HgMnF3 (Cmcm)

The starting structure is that of NaNiF3 (Cmcm), with Ni replaced by Mn, and Na replaced by Hg.

VASP relaxed the atoms and the lattice in PBE+U, with PBE PAW potentials (F, Mn_pv, Hg), a 520 eV cutoff, Gaussian smearing of 0.05 eV, U = 3.9 eV on Mn d and 8×8×3 k-points along the computed cell's own vectors. r2SCAN was run once at that geometry, with no U, from the same starting spins. The spins are collinear and spin–orbit coupling is left out, so no moment has an orbital part. An atom's moment is the part within a sphere round it, so the atoms' moments needn't add up to the cell's. In a test, such moments on V to Ni lay typically 0.2 to 0.4 μB from measured ordered moments. In a test, a search of spin orders like the one below ended with antiparallel spins for three in four known antiferromagnets, and with parallel ones for seven in eight ferromagnets.

Computing times, on virtual CPUs of a shared Intel Xeon server
Method | k-points | Work | Runs | Total CPU time
PBE+U (VASP) | 8×8×3 | 1 cell of 10 atoms, relaxed | 9 | 7 h
r2SCAN (VASP) | 8×8×3 | 1 cell of 10 atoms, fixed geometry | 1 | 2.1 h
A total includes any relaxation, mostly from another method's geometry, and further runs for band edges, spin states, other properties or references, whose cells and meshes can differ.

A machine-learned potential finds that the relaxed structure, once disturbed, distorts and gains about 20 meV per atom or more. The atoms moved far, or the cell changed much in shape, as it relaxed. So its bonds may not be those of the starting structure. In a metal, r2SCAN tends to overstate moments. The PBE+U formation energy is against the pure elements, each relaxed by the same method but with no U on Mn. It includes the fitted corrections of Wang et al. (2021) that the Materials Project uses: −0.462 eV for each F and −1.668 eV for each Mn. In a test on known compounds, such values lay typically 0.05 eV per atom from measured enthalpies, and over 0.18 in one case of ten. It doesn't show whether the crystal is stable against other compounds.

The crystal is orthorhombic, Cmcm (No. 63), with a = 3.056 Å, b = 14.116 Å, c = 7.861 Å. These and the sites are of the conventional cell, and the computed one has 10 atoms.

Element | Site | Position | Spin moment in PBE+U (μB) | Spin moment in r2SCAN (μB)
F | 4c | 0, 0.0072, 3/4 | −0.03 | 0.00
F | 8f | 0, 0.5984, 0.0093 | 0.03 | 0.05
Mn | 4a | 0, 0, 0 | 4.30 | 4.17
Hg | 4c | 0, 0.7467, 1/4 | −0.03 | −0.05

Property | Method and value
Net spin moment of the 10-atom cell | PBE+U gives 8.84 μB, r2SCAN gives 8.69 μB
Formation energy | PBE+U gives −2.237 eV/atom
Volume | PBE+U gives 16.96 Å³ per atom

In PBE+U the state given has parallel spins, and no gap or one of under 0.1 eV. Its spins started with sizes of 5 μB on Mn. The crystal was first relaxed from a start with parallel spins, and two other patterns of signs were then tried at that geometry. The first state is the one given. The nearest other had antiparallel spins that cancel, and lay within 1 meV per atom of Mn of it, above or below. So small a difference leaves the true order open. The relaxation kept the symmetry of the atoms and their starting spins. Any distortions of under 0.02 Å were then averaged out.